Relaxed structures: ScGa3O6

In ScGa3O6, a fraction x of the Sc atoms was replaced by Al. Every composition used one cell of 20 atoms with 2 of these sites, and the atoms and the lattice relaxed.

ScGa3O6 (P1), relaxed in PBE:
20
Lattice="-5.6642 1.5558 0.2794 -0.0008 6.2199 0.0014 1.5267 -3.1115 -6.3644" pbc="T T T"
O -1.978 -1.557 -5.426
O -1.978 1.553 -5.425
Sc -0.242 -0.001 -5.208
Sc -0.242 3.109 -5.207
O 1.022 -1.556 -4.979
O 1.021 1.554 -4.979
Ga -2.968 0.001 -3.913
Ga -2.968 3.111 -3.913
O -1.092 0 -3.308
O -1.092 3.11 -3.307
O -3.194 1.555 -2.702
O -3.195 4.665 -2.702
Ga -1.243 1.555 -1.979
Ga -1.243 4.665 -1.978
O -5.065 3.11 -1.142
O -5.066 6.22 -1.141
Ga -4.047 1.555 -0.903
O -1.882 3.11 -0.862
Ga -4.048 4.665 -0.902
O -1.882 6.219 -0.861
